Relaxed structures: YCI

In a sheet of YCI, one I atom in 8 was replaced by Br or Te. All runs used one cell of 24 atoms, in which the atoms and the in-plane lattice relaxed.

Br substituting for I in a sheet of YCI, 1 in 8, relaxed in PBE (GPAW):
24
Lattice="7.781 0 0 -3.8905 7.2666 0 0 0 19.938" pbc="T T F"
I 5.836 2.141 6.459
I 0.002 5.766 6.463
I 3.888 5.766 6.463
Br 1.945 2.119 6.739
Y 0.014 0.976 8.577
Y 3.876 0.976 8.577
Y -1.945 4.605 8.583
Y 1.945 4.586 8.582
C 0 3.053 9.643
C 3.89 3.053 9.643
C -1.945 6.691 9.635
C 1.945 6.682 9.627
C 1.945 0.585 10.286
C 5.836 0.578 10.27
C -0.001 4.219 10.282
C 3.891 4.219 10.282
Y 1.945 2.667 11.344
Y 5.836 2.663 11.334
Y -0.002 6.304 11.334
Y 3.892 6.304 11.334
I -1.945 5.127 13.446
I 1.945 5.132 13.449
I -0.002 1.493 13.452
I 3.893 1.493 13.452

Te substituting for I in a sheet of YCI, 1 in 8, relaxed in PBE (GPAW):
24
Lattice="7.8483 0 0 -3.9242 7.2737 0 0 0 19.938" pbc="T T F"
I 5.886 2.15 6.49
Te 1.962 2.171 6.541
I -0.006 5.771 6.5
I 3.931 5.771 6.5
Y 0.063 1.011 8.515
Y 3.861 1.011 8.515
Y 1.962 4.53 8.54
Y -1.962 4.6 8.578
C -1.962 6.694 9.649
C 1.962 6.687 9.615
C -0.009 3.055 9.668
C 3.933 3.055 9.668
C 5.886 0.537 10.298
C 1.962 0.557 10.335
C -0.002 4.215 10.316
C 3.926 4.215 10.316
Y -0.013 6.314 11.342
Y 3.937 6.314 11.342
Y 1.962 2.674 11.36
Y 5.886 2.672 11.353
I 1.962 5.149 13.45
I -0.004 1.499 13.456
I 3.928 1.499 13.456
I -1.962 5.136 13.451
